Tetragonal MgGeTe2 from first principles

MgGeTe2 was built from CaGeTe2 (P4/mmm) by replacing Ca by Mg.

How was it computed?
VASP relaxed the cell in r2SCAN, with PBE PAW potentials (Mg, Ge_d, Te), a 500 eV cutoff, Gaussian smearing of 0.1 eV. A copy was also relaxed with PBEsol (Quantum ESPRESSO) and the machine-learned potential PET-OMAD-S.

Computing times, on virtual CPUs of a shared Intel Xeon server
Method | k-points | One run
r2SCAN (VASP) | 8×8×6 | not given
PBEsol (Quantum ESPRESSO) | 8×8×6 | 1.7 min on 1 CPU
TASK (VASP) | 8×8×6 | not given
HSE06 (VASP) | 5×5×3 | not given
PET-OMAD-S | n/a | under 1 s on 1 CPU
One run is the wall time to compute the 4-atom cell from scratch, at fixed geometry with those k-points, plus any analysis of its bands, orbitals and charges, which differs between methods.

What does the calculation predict?
Method | Formation energy (eV/atom) | Volume per atom (Å³) | Bulk modulus (GPa)
r2SCAN | −0.490 | 26.46 | n/a
PBEsol | −0.458 | 25.70 | n/a
PET-OMAD-S | −0.470 | 25.53 | 52

It has no band gap in r2SCAN.

What is known of its stability?
At 0 K, PET-OMAD-S finds it unstable, with imaginary vibration at the zone centre (down to 53i cm⁻¹).

Where are the atoms?
The crystal is tetragonal (P4/mmm). Its primitive cell in JSON:
{"lattice_angstrom": [[4.2127, 0.0, 0.0], [0.0, 4.2127, 0.0], [0.0, 0.0, 5.9639]], "species": ["Mg", "Ge", "Te", "Te"], "fractional": [[0.0, 0.0, 0.0], [0.5, 0.5, 0.5], [0.0, 0.0, 0.5], [0.5, 0.5, 0.0]]}

Mg has 6 Te at 2.98 Å; Ge has 6 Te at 2.98 Å.